Monoclinic CdFe2Al2O7 from first principles

The starting structure is that of CaAl4O7 (C2/c), with the Al on one of its sites replaced by Fe, and Ca replaced by Cd.

VASP relaxed the atoms and the lattice in PBE+U, with PBE PAW potentials (O, Al, Fe_pv, Cd), a 520 eV cutoff, Gaussian smearing of 0.05 eV, U = 5.3 eV on Fe d and 3×3×4 k-points along the computed cell's own vectors. r2SCAN was run once at that geometry, with no U, from the same starting spins. The spins are collinear and spin–orbit coupling is left out, so no moment has an orbital part. An atom's moment is the part within a sphere round it, so the atoms' moments needn't add up to the cell's. In a test, such moments on V to Ni lay typically 0.2 to 0.4 μB from measured ordered moments. In a test, a search of spin orders like the one below ended with antiparallel spins for three in four known antiferromagnets, and with parallel ones for seven in eight ferromagnets.

Computing times, on virtual CPUs of a shared server
Method | k-points | Work | Runs | Total CPU time
PBE+U (VASP) | 3×3×4 | 1 cell of 24 atoms, relaxed | 7 | 2.8 h
r2SCAN (VASP) | 3×3×4 | 1 cell of 24 atoms, fixed geometry | 1 | 66 min
A total includes any relaxation, mostly from another method's geometry, and further runs for band edges, spin states, other properties or references, whose cells and meshes can differ.

The PBE+U formation energy is against the pure elements, each relaxed by the same method but with no U on Fe. It includes the fitted corrections of Wang et al. (2021) that the Materials Project uses: −0.687 eV for each O and −2.256 eV for each Fe. In a test on known compounds, such values lay typically 0.05 eV per atom from measured enthalpies, and over 0.18 in one case of ten. It doesn't show whether the crystal is stable against other compounds.

The crystal is monoclinic (C2/c). Its 24-atom cell in extended XYZ format, in Å:
24
Lattice="6.5156 -4.5868 0.0976 6.5156 4.5868 0.0976 -1.4878 0 5.3953" pbc="T T T"
O 8.91 0.46 0.449
O 3.378 0.46 2.444
O 2.634 -0.46 5.142
O 8.166 -0.46 3.147
O 7.02 2.219 3.576
O 3.779 2.219 4.712
O 4.523 -2.219 2.014
O 7.764 -2.219 0.879
O 1.289 -0.669 0.64
O 10.998 -0.669 2.253
O 6.144 0.25 1.446
O 5.4 -0.25 4.144
O 0.545 0.669 3.337
O 10.255 0.669 4.951
Al 6.992 0.536 4.083
Al 3.807 0.536 4.205
Al 4.551 -0.536 1.507
Al 7.736 -0.536 1.386
Fe 0.818 -0.808 4.472
Fe 9.981 -0.808 3.817
Fe 10.725 0.808 1.119
Fe 1.562 0.808 1.774
Cd 5.4 -2.552 4.144
Cd 6.144 2.552 1.446

Spin moments in μB, in the same order of atoms:
PBE+U: 0.08 −0.08 0.08 −0.08 0.12 −0.12 0.12 −0.12 0.00 0.00 0.00 0.00 0.00 0.00 0.00 0.00 0.00 0.00 4.20 −4.20 4.20 −4.20 0.00 0.00
r2SCAN: 0.10 −0.10 0.10 −0.10 0.16 −0.16 0.16 −0.16 0.00 0.00 0.00 0.00 0.00 0.00 0.00 0.00 0.00 0.00 3.96 −3.96 3.96 −3.96 0.00 0.00

Net spin moment of the 24-atom cell: PBE+U gives 0.00 μB, r2SCAN gives 0.00 μB
Formation energy: PBE+U gives −2.343 eV/atom
Volume: PBE+U gives 13.49 Å³ per atom

In PBE+U the state given has antiparallel spins that cancel, and a gap at the computed k-points. Its spins started with sizes of 5 μB on Fe. The crystal was first relaxed from a start with parallel spins, and two other patterns of signs were then tried at that geometry. The lower lay 129 meV per atom of Fe below the first state, so it was relaxed in its turn and is the one given. The first had parallel spins, with a net moment of 20.00 μB for this cell. An order that wasn't tried may lie lower. The relaxation kept the symmetry of the atoms and their starting spins. Any distortions of under 0.02 Å were then averaged out.